Relaxed structures: BaSc4Si3

The amount of Mn in BaSc4Si3 was varied, by putting it in place of one Sc atom in cells of 32, 16 and 8 atoms. In each cell the atoms and the lattice relaxed.

BaSc4Si3 (P4/mmm), relaxed in LDA (VASP):
{"group": "P4/mmm", "cell": {"a": 4.522, "c": 8.751}, "sites": [["Ba", "1a", 0, 0, 0], ["Sc", "4i", 0, 0.5, 0.3245], ["Si", "1b", 0, 0, 0.5], ["Si", "2h", 0.5, 0.5, 0.1443]]}

Mn substituting for Sc in BaSc4Si3 (P4/mmm), 6.25% Mn, spin-polarized, relaxed in PBE (our DFT code):
32
Lattice="0 9.1617 0 -9.1569 0 0 4.5785 -4.5809 8.9831" pbc="T T T"
Si -6.868 2.281 1.32
Si -2.289 2.282 1.303
Si -6.868 6.881 1.32
Si -2.289 6.88 1.303
Sc -2.289 0 2.926
Sc -4.581 2.291 2.911
Sc 0.003 2.291 2.911
Sc -6.868 4.581 2.904
Sc -2.289 4.581 2.911
Sc -4.581 6.871 2.911
Sc 0.003 6.871 2.911
Sc -6.868 0 3.005
Si -4.639 0 4.547
Si 0.06 0 4.547
Si -4.584 4.581 4.494
Si 0.006 4.581 4.494
Sc -4.634 -2.258 6.058
Sc 0.055 -2.258 6.058
Sc -2.289 0 6.067
Mn 2.289 0 6.125
Sc -4.634 2.258 6.058
Sc 0.055 2.258 6.058
Sc -2.289 4.581 6.052
Sc 2.289 4.581 6.073
Si -2.289 -2.286 7.645
Si 2.289 -2.224 7.644
Si 2.289 2.224 7.644
Si -2.289 2.286 7.645
Ba -4.587 0 8.959
Ba 0.009 0 8.959
Ba -4.561 4.581 8.965
Ba -0.017 4.581 8.965

Mn substituting for Sc in BaSc4Si3 (P4/mmm), 12.5% Mn, spin-polarized, relaxed in PBE (our DFT code):
16
Lattice="-4.5661 4.5579 0 -4.5661 -4.5579 0 0 -4.5579 8.9348" pbc="T T T"
Si -6.849 -2.286 1.293
Si -2.283 -2.272 1.293
Sc -4.566 -2.279 2.886
Sc -2.283 0 2.898
Sc -4.566 2.279 2.886
Sc -6.849 0 2.983
Si -4.509 -4.558 4.531
Si -4.623 0 4.531
Sc -4.566 -6.837 6.025
Sc -6.849 -4.558 6.037
Sc -4.566 -2.279 6.025
Mn -2.283 -4.558 6.077
Si -2.283 -2.345 7.582
Si -6.849 -2.213 7.582
Ba -4.558 -4.558 8.893
Ba -4.574 0 8.893

Mn substituting for Sc in BaSc4Si3 (P4/mmm), 25% Mn, spin-polarized, relaxed in PBE (our DFT code):
8
Lattice="4.5102 0 0 0 4.5388 0 0 0 8.8428" pbc="T T T"
Si 2.255 2.269 1.283
Sc 0 2.269 2.86
Sc 2.255 0 2.966
Si 0 0 4.539
Mn 2.255 0 5.977
Sc 0 2.269 5.958
Si 2.255 2.269 7.459
Ba 0 0 8.75

Mn substituting for Sc in BaSc4Si3 (P4/mmm), 25% Mn, spin-polarized, relaxed in LDA (VASP):
8
Lattice="4.413 0 0 0 4.441 0 0 0 8.5367" pbc="T T T"
Si 2.207 2.221 1.21
Sc 0 2.221 2.771
Sc 2.207 0 2.887
Si 0 0 4.419
Mn 2.207 0 5.751
Sc 0 2.221 5.755
Si 2.207 2.221 7.192
Ba 0 0 8.431
